Relaxed structures: CdTlAs3O6

In CdTlAs3O6, every Cd atom was replaced by Zn or Hg. Each began in the structure of CdTlAs3O6, and the atoms and the lattice relaxed within its symmetry.

CdTlAs3O6 (R3), relaxed in HSE06 (our DFT code):
{"group": "R3", "cell": {"a": 9.945, "c": 7.781}, "sites": [["As", "9b", 0.1222, 0.3754, 0.2874], ["Cd", "3a", 0, 0, 0.4623], ["O", "9b", 0.0071, 0.2944, 0.822], ["O", "9b", 0.0831, 0.8769, 0.288], ["Tl", "3a", 0, 0, 0.0309]]}

CdTlAs3O6 (R3), relaxed in LDA (Quantum ESPRESSO):
{"group": "R3", "cell": {"a": 9.677, "c": 7.486}, "sites": [["As", "9b", 0.1339, 0.3846, 0.2903], ["Cd", "3a", 0, 0, 0.4511], ["O", "9b", 0.0627, 0.3855, 0.5126], ["O", "9b", 0.0761, 0.87, 0.2717], ["Tl", "3a", 0, 0, 0.0105]]}

CdTlAs3O6 (R3), relaxed in r2SCAN+rVV10 (our DFT code):
{"group": "R3", "cell": {"a": 9.732, "c": 7.67}, "sites": [["As", "9b", 0.1284, 0.3795, 0.2891], ["Cd", "3a", 0, 0, 0.4609], ["O", "9b", 0.0039, 0.2886, 0.8288], ["O", "9b", 0.0757, 0.8679, 0.283], ["Tl", "3a", 0, 0, 0.0219]]}

CdTlAs3O6 (R3), relaxed in HSE03 (our DFT code):
{"group": "R3", "cell": {"a": 9.948, "c": 7.787}, "sites": [["As", "9b", 0.1223, 0.3754, 0.2874], ["Cd", "3a", 0, 0, 0.4623], ["O", "9b", 0.0069, 0.2943, 0.822], ["O", "9b", 0.0831, 0.8769, 0.2879], ["Tl", "3a", 0, 0, 0.031]]}

CdTlAs3O6 (R3), relaxed in vdW-DF (SIESTA):
{"group": "R3", "cell": {"a": 9.743, "c": 8.113}, "sites": [["As", "9b", 0.1309, 0.3845, 0.2918], ["Cd", "3a", 0, 0, 0.443], ["O", "9b", 0.0173, 0.2925, 0.8268], ["O", "9b", 0.063, 0.846, 0.2895], ["Tl", "3a", 0, 0, 0.0181]]}

ZnTlAs3O6 (R3), unstable to distortion according to a learned potential, relaxed in PBEsol (our DFT code):
{"group": "R3", "cell": {"a": 9.214, "c": 7.811}, "sites": [["As", "9b", 0.1328, 0.3862, 0.2886], ["O", "9b", 0.0238, 0.3038, 0.8182], ["O", "9b", 0.0602, 0.8513, 0.304], ["Tl", "3a", 0, 0, 0.0257], ["Zn", "3a", 0, 0, 0.427]]}

ZnTlAs3O6 (R3), unstable to distortion according to a learned potential, relaxed in r2SCAN (our DFT code):
{"group": "R3", "cell": {"a": 9.227, "c": 7.884}, "sites": [["As", "9b", 0.1303, 0.382, 0.2892], ["O", "9b", 0.0114, 0.3761, 0.4722], ["O", "9b", 0.0596, 0.8512, 0.3116], ["Tl", "3a", 0, 0, 0.032], ["Zn", "3a", 0, 0, 0.4346]]}

ZnTlAs3O6 (R3), unstable to distortion according to a learned potential, relaxed in LDA (Quantum ESPRESSO):
{"group": "R3", "cell": {"a": 8.991, "c": 7.731}, "sites": [["As", "9b", 0.1384, 0.3911, 0.2882], ["O", "9b", 0.0229, 0.2995, 0.822], ["O", "9b", 0.0522, 0.8426, 0.3023], ["Tl", "3a", 0, 0, 0.0237], ["Zn", "3a", 0, 0, 0.4241]]}

ZnTlAs3O6 (R3), unstable to distortion according to a learned potential, relaxed in OFR2 (VASP):
{"group": "R3", "cell": {"a": 9.127, "c": 7.858}, "sites": [["As", "9b", 0.1334, 0.3863, 0.2882], ["O", "9b", 0.0197, 0.3846, 0.4785], ["O", "9b", 0.0547, 0.845, 0.3083], ["Tl", "3a", 0, 0, 0.029], ["Zn", "3a", 0, 0, 0.4314]]}

ZnTlAs3O6 (R3), unstable to distortion according to a learned potential, relaxed in HSE03 (our DFT code):
{"group": "R3", "cell": {"a": 9.465, "c": 7.848}, "sites": [["As", "9b", 0.1278, 0.3809, 0.2904], ["O", "9b", 0.021, 0.308, 0.8158], ["O", "9b", 0.069, 0.8621, 0.3055], ["Tl", "3a", 0, 0, 0.0254], ["Zn", "3a", 0, 0, 0.4251]]}

HgTlAs3O6 (R3), relaxed in PBEsol (our DFT code):
{"group": "R3", "cell": {"a": 9.694, "c": 7.913}, "sites": [["As", "9b", 0.1201, 0.3693, 0.2778], ["Hg", "3a", 0, 0, 0.5205], ["O", "9b", 0.0103, 0.3741, 0.459], ["O", "9b", 0.0671, 0.8609, 0.2987], ["Tl", "3a", 0, 0, 0.0586]]}

HgTlAs3O6 (R3), relaxed in r2SCAN (our DFT code):
{"group": "R3", "cell": {"a": 9.718, "c": 7.891}, "sites": [["As", "9b", 0.1198, 0.3672, 0.2779], ["Hg", "3a", 0, 0, 0.5315], ["O", "9b", 0.0042, 0.3678, 0.4541], ["O", "9b", 0.0673, 0.8611, 0.3], ["Tl", "3a", 0, 0, 0.058]]}

HgTlAs3O6 (R3), relaxed in LDA (Quantum ESPRESSO):
{"group": "R3", "cell": {"a": 9.508, "c": 7.878}, "sites": [["As", "9b", 0.1224, 0.3682, 0.2778], ["Hg", "3a", 0, 0, 0.5237], ["O", "9b", 0.0015, 0.3709, 0.4531], ["O", "9b", 0.0582, 0.8561, 0.3029], ["Tl", "3a", 0, 0, 0.0603]]}

HgTlAs3O6 (R3), relaxed in r2SCAN+rVV10 (our DFT code):
{"group": "R3", "cell": {"a": 9.596, "c": 7.842}, "sites": [["As", "9b", 0.1213, 0.3664, 0.2779], ["Hg", "3a", 0, 0, 0.5374], ["O", "9b", 0.0004, 0.3663, 0.4516], ["O", "9b", 0.062, 0.8568, 0.3014], ["Tl", "3a", 0, 0, 0.055]]}

HgTlAs3O6 (R3), relaxed in HSE03 (our DFT code):
{"group": "R3", "cell": {"a": 9.816, "c": 7.892}, "sites": [["As", "9b", 0.1186, 0.3693, 0.2776], ["Hg", "3a", 0, 0, 0.525], ["O", "9b", 0.0125, 0.3713, 0.4598], ["O", "9b", 0.0735, 0.8647, 0.2967], ["Tl", "3a", 0, 0, 0.0583]]}

HgTlAs3O6 (R3), relaxed in vdW-DF (SIESTA):
{"group": "R3", "cell": {"a": 9.838, "c": 8.072}, "sites": [["As", "9b", 0.1292, 0.3799, 0.2882], ["Hg", "3a", 0, 0, 0.4701], ["O", "9b", 0.0163, 0.2931, 0.8236], ["O", "9b", 0.0627, 0.8491, 0.2852], ["Tl", "3a", 0, 0, 0.0241]]}
